Crystal record: In2Ga2STe2Se (Pm)

This crystal was built from In2Ga2SSe3 (Pm; itself made from InSe by substitution) by replacing 66.7% of the Se by Te in an ordered pattern.

The geometry is from r2SCAN+D3(BJ) (our DFT code, 500 eV cutoff) under symmetry constraints. Single-point runs followed with LDA+SOC (GPAW). Values from the hybrid HSE06+D3(BJ) (our DFT code) and rVV10 (our DFT code) follow a separate relaxation.

Computing times, on virtual CPUs of a shared AMD EPYC server
Method | k-points | One run
r2SCAN+D3(BJ) (our DFT code) | 4×7×3 | 1.7 min on 1 CPU
rVV10 (our DFT code) | 4×7×3 | 56 s on 1 CPU
LDA+SOC (GPAW) | 4×7×3 | not given
r2SCAN+rVV10 (VASP) | 4×7×3 | not given
HISS (our DFT code) | 2×4×2 | 68 s on 1 CPU
HSE06+D3(BJ) (our DFT code) | 3×4×2 | 84 s on 1 CPU
One run is the wall time to compute the 8-atom cell from scratch, at fixed geometry with those k-points, plus any analysis of its bands, orbitals and charges, which differs between methods. Semilocal runs correct the energies, forces and stresses of HSE06+D3(BJ) (our DFT code) for a coarse k-mesh, and a single run's time leaves them out.

The formation energy's elemental references include the S8 molecule. HSE06+D3(BJ) (our DFT code): In tests on layered crystals, this functional made a layer's own lattice about 1% too small, and put the layers about 3% too close. The HSE06+D3(BJ) k-mesh is coarse, which can put its gap about 0.05 eV off.

The crystal is monoclinic, Pm (No. 6), with a = 6.896 Å, b = 3.992 Å, c = 8.949 Å, β = 107.4°. Its sites are S 1b (0.109, 1/2, 0.894); Ga 1a (0.001, 0, 0.998), 1b (0.610, 1/2, 0.334); Te 1a (0.607, 0, 0.849), 1a (0.839, 0, 0.481); Se 1b (0.340, 1/2, 0.459); In 1a (0.118, 0, 0.304), 1b (0.493, 1/2, 0.028).

At 0 K, r2SCAN+D3(BJ) finds no imaginary vibration at the zone centre. Its r2SCAN+D3(BJ) energy of mixing from In2Ga2SSe3 and In2Ga2STe3 in the Pm structure is −3 meV/atom.

Property | r2SCAN+D3(BJ) | HSE06+D3(BJ) | rVV10 | LDA+SOC
Band gap (eV) | 0.80 | 1.03 | 0.16 | 0.26
Formation energy (eV/atom) | −0.544 | −0.504 | −0.421 | n/a
Volume per atom (Å³) | 29.40 | 27.80 | 30.45 | n/a
Bulk modulus (GPa) | n/a | 31 | 26 | n/a
Harmonic-mean hole mass (m_e) | 0.32 | 0.27 | n/a | n/a
Shear modulus (GPa) | n/a | 18 | 13 | n/a

In r2SCAN+D3(BJ) the gap is direct. The hybrid HISS in our DFT code disagrees on the band gap, giving 1.41 eV.